Mg2CdSn2Te5 (R3m)

This crystal was modelled from Mg2CdZn2S5 (R3m; itself made from ZnS by substitution) by replacing S by Te, then replacing Zn by Sn.

Method
We optimised the atoms and lattice with plane-wave r2SCAN in our DFT code, keeping the symmetry. We then ran the hybrid HSE06 (VASP) on the result. For comparison we relaxed it with PBEsol (our DFT code).

Computing times, on virtual CPUs of a shared AMD EPYC server
Method | k-points | One run
r2SCAN (our DFT code) | 6×6×6 | 2.5 min on 1 CPU
PBEsol (our DFT code) | 6×6×6 | 74 s on 1 CPU
HSE06 (VASP) | 4×4×4 | not given
HISS (our DFT code) | 4×4×4 | 2.2 min on 4 CPUs
One run is the wall time to compute the 10-atom cell from scratch, at fixed geometry with those k-points, plus any analysis of its bands, orbitals and charges, which differs between methods. Semilocal runs correct the energies, forces and stresses of HISS (our DFT code) for a coarse k-mesh, and a single run's time leaves them out.

An atom moved by 0.9 Å as the cell relaxed, so its bonds may not be those that it was built with. A machine-learned potential finds that this structure, once disturbed, distorts and gains at least 68 meV per atom. Spin-orbit coupling is left out of the properties listed below, though the crystal holds Te.

Structure
The crystal is trigonal (R3m). Its primitive cell in fractional coordinates:
a, b, c = 4.58, 4.58, 21.146 Å; α, β, γ = 96.22°, 96.22°, 60°
Mg 0.8737 0.8737 0.6211
Mg 0.993 0.993 0.979
Te 0.3135 0.3135 0.9405
Te 0.9191 0.9191 0.7574
Te 0.5266 0.5266 0.5797
Te 0.7823 0.7823 0.3469
Te 0.0387 0.0387 0.116
Sn 0.4733 0.4733 0.4198
Sn 0.7292 0.7292 0.1876
Cd 0.2674 0.2674 0.8021

Stability
At 0 K, r2SCAN finds a vibration that is very soft or unstable.

Properties
Property | r2SCAN | HSE06 | PBEsol
Band gap (eV) | 0.47 | 0.71 | 0.31
Formation energy (eV/atom) | −0.524 | n/a | −0.383
Volume per atom (Å³) | 38.11 | n/a | 37.08
Harmonic-mean electron mass (m_e) | 0.594 | n/a | 0.541
Harmonic-mean hole mass (m_e) | 0.91 | n/a | 0.80
Highest TO phonon at Γ (cm⁻¹) | 256 | n/a | 254

In r2SCAN the gap is indirect; the valence edge is mainly Te p; the conduction edge is mainly Sn p. mBJ in the program VASP has no result, as it failed a test of convergence.